Relaxed structures: CaH2

In CaH2, every Ca atom was replaced by Mg, Sr or Ba. Each began in the structure of CaH2, and the atoms and the lattice relaxed within its symmetry.

CaH2 (Pnma), relaxed in LDA (GPAW):
{"group": "Pnma", "cell": {"a": 5.732, "b": 3.487, "c": 6.617}, "sites": [["Ca", "4c", 0.2396, 0.25, 0.8886], ["H", "4c", 0.0263, 0.75, 0.6814], ["H", "4c", 0.146, 0.75, 0.0718]]}

MgH2 (Pnma), relaxed in r2SCAN (VASP):
{"group": "Pnma", "cell": {"a": 5.225, "b": 3.108, "c": 5.967}, "sites": [["H", "4c", 0.0196, 0.75, 0.6645], ["H", "4c", 0.1385, 0.75, 0.0767], ["Mg", "4c", 0.248, 0.25, 0.8984]]}

MgH2 (Pnma), relaxed in LDA (GPAW):
{"group": "Pnma", "cell": {"a": 5.231, "b": 3.044, "c": 5.919}, "sites": [["H", "4c", 0.0229, 0.75, 0.6675], ["H", "4c", 0.1385, 0.75, 0.0734], ["Mg", "4c", 0.2467, 0.25, 0.8932]]}

SrH2 (Pnma), relaxed in r2SCAN (VASP):
{"group": "Pnma", "cell": {"a": 6.349, "b": 3.844, "c": 7.304}, "sites": [["H", "4c", 0.0271, 0.75, 0.6777], ["H", "4c", 0.1449, 0.75, 0.0719], ["Sr", "4c", 0.2393, 0.25, 0.8881]]}

SrH2 (Pnma), relaxed in LDA (GPAW):
{"group": "Pnma", "cell": {"a": 6.167, "b": 3.768, "c": 7.139}, "sites": [["H", "4c", 0.0269, 0.75, 0.6831], ["H", "4c", 0.1468, 0.75, 0.0719], ["Sr", "4c", 0.24, 0.25, 0.8883]]}

BaH2 (Pnma), relaxed in r2SCAN (VASP):
{"group": "Pnma", "cell": {"a": 6.792, "b": 4.146, "c": 7.852}, "sites": [["Ba", "4c", 0.2393, 0.25, 0.8866], ["H", "4c", 0.0284, 0.75, 0.681], ["H", "4c", 0.1458, 0.75, 0.0709]]}

BaH2 (Pnma), relaxed in LDA (GPAW):
{"group": "Pnma", "cell": {"a": 6.578, "b": 4.074, "c": 7.675}, "sites": [["Ba", "4c", 0.2405, 0.25, 0.8873], ["H", "4c", 0.0288, 0.75, 0.6871], ["H", "4c", 0.148, 0.75, 0.0711]]}

SrH2 (Pnma), held on the lattice of CaH2, relaxed in r2SCAN (VASP):
{"group": "Pnma", "cell": {"a": 5.895, "b": 3.558, "c": 6.772}, "sites": [["H", "4c", 0.0287, 0.75, 0.6872], ["H", "4c", 0.1464, 0.75, 0.0705], ["Sr", "4c", 0.2426, 0.25, 0.886]]}

SrH2 (Pnma), held on the lattice of CaH2, relaxed in LDA (GPAW):
{"group": "Pnma", "cell": {"a": 5.732, "b": 3.488, "c": 6.616}, "sites": [["H", "4c", 0.0284, 0.75, 0.6952], ["H", "4c", 0.1476, 0.75, 0.0716], ["Sr", "4c", 0.2445, 0.25, 0.8881]]}
